Relaxed structures: BaZrS3

Films of BaZrS3 with (100) faces were cut to different thicknesses. Each has the bulk's composition, and bare surfaces. Indices refer to the conventional cell of the ordered crystal (Pnma). The in-plane lattice was held at the bulk's, and all atoms relaxed.

BaZrS3 (Pnma), relaxed in PBEsol (VASP):
{"group": "Pnma", "cell": {"a": 7.082, "b": 9.934, "c": 6.949}, "sites": [["Ba", "4c", 0.0515, 0.25, 0.0117], ["S", "4c", 0.0048, 0.75, 0.4365], ["S", "8d", 0.21, 0.5334, 0.7903], ["Zr", "4b", 0, 0, 0.5]]}

The (100) surface of BaZrS3 (Pnma), 3.5 Å film, relaxed in PBEsol (VASP):
10
Lattice="9.9338 0 0 0 6.9483 0 0 0 15.9585" pbc="T T F"
S 5.261 5.596 6.884
S 9.64 5.596 6.884
Ba 2.483 6.819 7.468
S 2.483 3.648 7.593
Zr 0 3.474 7.979
Zr 4.967 3.474 7.979
S 7.45 3.301 8.366
Ba 7.45 0.129 8.49
S 0.294 1.352 9.075
S 4.673 1.352 9.075

The (100) surface of BaZrS3 (Pnma), 7.1 Å film, relaxed in PBEsol (VASP):
20
Lattice="9.9338 0 0 0 6.9483 0 0 0 19.4973" pbc="T T F"
S 0 5.663 6.626
S 4.967 5.663 6.626
S 2.483 3.201 7.885
S 7.45 3.202 7.885
Zr 0 3.784 8.014
Zr 4.967 3.784 8.014
Ba 2.483 6.725 8.271
Ba 7.45 6.725 8.27
S 0 1.471 9.404
S 4.967 1.471 9.404
S 0 4.945 10.094
S 4.967 4.945 10.094
Ba 2.483 3.251 11.227
Ba 7.45 3.251 11.227
Zr 0 0.31 11.483
Zr 4.967 0.31 11.483
S 2.483 6.676 11.612
S 7.45 6.675 11.612
S 0 2.189 12.871
S 4.967 2.189 12.871

The (100) surface of BaZrS3 (Pnma), 10.6 Å film, relaxed in PBEsol (VASP):
30
Lattice="9.9338 0 0 0 6.9483 0 0 0 23.0361" pbc="T T F"
S 5.1 5.604 6.671
S 9.8 5.604 6.671
S 7.45 2.972 7.587
S 2.483 3.464 7.858
Zr 5.073 3.677 8.003
Zr 9.828 3.677 8.003
Ba 2.483 6.719 8.006
Ba 7.45 6.878 8.355
S 0.191 1.414 9.431
S 4.776 1.414 9.431
S 5.31 4.862 10.103
S 9.591 4.862 10.103
Ba 2.483 3.314 11.019
S 2.483 6.528 11.411
Zr 0 0 11.518
Zr 4.967 0 11.518
S 7.45 0.42 11.625
Ba 7.45 3.635 12.017
S 0.343 2.086 12.933
S 4.624 2.086 12.933
S 5.158 5.534 13.605
S 9.743 5.534 13.605
Ba 2.483 0.07 14.681
Ba 7.45 0.23 15.03
Zr 0.106 3.271 15.033
Zr 4.861 3.271 15.033
S 7.45 3.485 15.178
S 2.483 3.976 15.449
S 0.134 1.344 16.365
S 4.833 1.344 16.365

The (100) surface of BaZrS3 (Pnma), 14.2 Å film, relaxed in PBEsol (VASP):
40
Lattice="9.9338 0 0 0 6.9483 0 0 0 26.5748" pbc="T T F"
S 5.096 5.618 6.641
S 9.804 5.618 6.641
S 7.45 3.007 7.721
S 2.483 3.484 7.896
Zr 5.057 3.732 8.03
Zr 9.844 3.732 8.03
Ba 2.483 6.688 8.006
Ba 7.45 6.86 8.326
S 0.224 1.431 9.402
S 4.743 1.431 9.402
S 5.253 4.897 10.119
S 9.647 4.897 10.119
Ba 2.483 3.32 11.094
Zr 0.006 0.156 11.483
Zr 4.961 0.156 11.483
S 7.45 0.35 11.516
S 2.483 6.478 11.491
Ba 7.45 3.518 11.924
S 0.32 2.055 13.001
S 4.647 2.055 13.001
S 5.286 5.529 13.573
S 9.614 5.529 13.573
Ba 2.483 0.044 14.651
S 7.45 3.004 15.084
Zr 4.973 3.63 15.092
Zr 9.928 3.63 15.092
S 2.483 3.824 15.059
Ba 7.45 6.794 15.481
S 0.286 1.423 16.456
S 4.68 1.423 16.456
S 5.19 4.905 17.173
S 9.71 4.905 17.173
Ba 2.483 3.386 18.249
Zr 0.09 0.258 18.545
Zr 4.877 0.258 18.545
Ba 7.45 3.214 18.569
S 7.45 0.009 18.679
S 2.483 6.481 18.854
S 0.129 2.143 19.934
S 4.838 2.143 19.934
